Computed properties of HfTa3O8 (Pmmm)

This crystal was modelled from HfV3O8 (Pmmm; itself made from VO2 by substitution) by replacing V by Ta.

We optimised the atoms and lattice with plane-wave PBEsol, keeping the symmetry. For comparison we relaxed it with the machine-learned potential SevenNet-l3i5.

Computing times, on virtual CPUs of a shared Intel Xeon (Granite Rapids) server
Method | k-points | One run
PBEsol | 11×5×5 | 70 s on 1 CPU
r2SCAN | 11×5×5 | 65 s on 1 CPU
SevenNet-l3i5 | n/a | 3.2 s on 1 CPU
One run is the wall time to compute the 12-atom cell from scratch, at fixed geometry with those k-points, plus any analysis of its bands, orbitals and charges, which differs between methods.

A machine-learned potential finds that this structure, once disturbed, distorts and gains at least 15 meV per atom. The density of states is a broadened average over interpolated bands, and can be 20% or more from the value at the Fermi level itself.

Orthorhombic, Pmmm (No. 47), with a = 2.974 Å, b = 6.895 Å, c = 6.962 Å
O 2m (0, 0.290, 0), 2t (1/2, 1/2, 0.290), 2n (0, 0.208, 1/2), 2s (1/2, 0, 0.201)
Ta 1a (0, 0, 0), 1f (1/2, 1/2, 0), 1g (0, 1/2, 1/2)
Hf 1d (1/2, 0, 1/2)

Method | Formation energy (eV/atom) | Volume per atom (Å³) | Bulk modulus (GPa) | Density of states within 0.4 eV of E_F (states/eV per atom)
PBEsol | −2.817 | 11.89 | n/a | 0.39
SevenNet-l3i5 | n/a | 12.19 | 242 | n/a

It has no band gap in PBEsol, and the states at the Fermi level are mainly Ta d.

At 0 K, SevenNet-l3i5 finds it unstable, with imaginary vibration in a supercell of 24 atoms (down to 131i cm⁻¹).